Trigonal Cs4WSeO6 from first principles

Cs4WSeO6 was derived from Cs4WTeO6 (P3; itself made from Cs2TeO3 by substitution) by replacing Te by Se.

How was it computed?
LDA: plane-wave DFT (VASP), gave the structure
HSE06@PBE: hybrid DFT (GPAW), at the LDA geometry
PET-MAD-S 1.6: machine-learned potential, relaxed for itself

Computing times, on virtual CPUs of a shared server
Method | k-points | One run
LDA (VASP) | 4×4×3 | not given
r2SCAN (VASP) | 4×4×3 | not given
HSE06@PBE (GPAW) | 2×2×2 | 2.3 min on 4 CPUs
PET-MAD-S 1.6 | n/a | under 1 s on 1 CPU
One run is the wall time to compute the 12-atom cell from scratch, at fixed geometry with those k-points, plus any analysis of its bands, orbitals and charges, which differs between methods.

Spin-orbit coupling is left out of the properties listed below, though the crystal holds W.

Where are the atoms?
The crystal is trigonal (P3). Its primitive cell in extended XYZ format, in Å:
12
Lattice="5.6863 3.283 0 -5.6863 3.283 0 0 0 7.873" pbc="T T T"
O 0.19 2.792 5.986
O -0.713 5.198 2.183
O -4.145 3.349 2.183
O -0.828 1.301 2.183
O 3.173 2.051 5.986
O 2.323 5.006 5.986
Se 0 0 1.444
Cs -1.895 3.283 0.124
Cs 0 0 5.012
Cs 1.895 3.283 2.19
Cs -1.895 3.283 3.948
W 1.895 3.283 6.076

What does the calculation predict?
Band gap (eV): LDA gives 2.23, HSE06@PBE gives 3.52
Formation energy (eV/atom): LDA gives −1.870
Volume per atom (Å³): LDA gives 24.50, PET-MAD-S 1.6 gives 26.51
Bulk modulus (GPa): PET-MAD-S 1.6 gives 23

In LDA the gap is nearly direct; the valence edge is mainly W d and W s; the conduction edge is mainly W d and O p. Local-orbital PBE in the program CP2K disagrees on the volume per atom, giving 28.67 Å³.

What is known of its stability?
At 0 K, PET-MAD-S 1.6 finds no imaginary vibration in a supercell of 48 atoms.